Crystal record: HfTiZr2N4 (Cm)

HfTiZr2N4 was derived from HfZrN2 (C2/m; itself made from HfN by substitution) by making a 1 + 1 superlattice of Hf and Ti (100) planes ({111} on the underlying cubic axes).

We optimised the atoms and lattice with plane-wave PBE, keeping the symmetry. For comparison we relaxed it with the machine-learned potential PET-OMat-S and r2SCAN.

Computing times, on virtual CPUs of a shared Intel Xeon (Granite Rapids) server
Method | k-points | One run
PBE | 11×11×6 | 4.4 min on 1 CPU
r2SCAN | 11×11×6 | 2.6 min on 2 CPUs
PET-OMat-S | n/a | under 1 s on 1 CPU
One run is the wall time to compute the 8-atom cell from scratch, at fixed geometry with those k-points, plus any analysis of its bands, orbitals and charges, which differs between methods.

The density of states is a broadened average over interpolated bands, and can be 20% or more from the value at the Fermi level itself.

data_HfTiZr2N4
_symmetry_space_group_name_H-M 'Cm'
_symmetry_Int_Tables_number 8
_cell_length_a 10.55
_cell_length_b 3.193
_cell_length_c 5.531
_cell_angle_alpha 90
_cell_angle_beta 100.01
_cell_angle_gamma 90
loop_
_atom_site_label
_atom_site_fract_x
_atom_site_fract_y
_atom_site_fract_z
N1 0.7492 0 0.2605
N2 0.2542 0 0.7406
N3 0.4973 0 0.5006
N4 0.9994 0 0.9977
Zr1 0.3741 0 0.1231
Zr2 0.6232 0 0.8702
Ti1 0.8758 0 0.6276
Hf1 0.1266 0 0.3797

Property | PBE | PET-OMat-S | r2SCAN
Formation energy (eV/atom) | −1.680 | −1.781 | −1.899
Volume per atom (Å³) | 11.47 | 11.46 | 11.37
Bulk modulus (GPa) | n/a | 239 | n/a
Density of states within 0.4 eV of E_F (states/eV per atom) | 0.38 | n/a | 0.36

It has no band gap in PBE, and the states at the Fermi level are mainly Ti d and Zr d.

At 0 K, PET-OMat-S finds no imaginary vibration in a supercell of 16 atoms.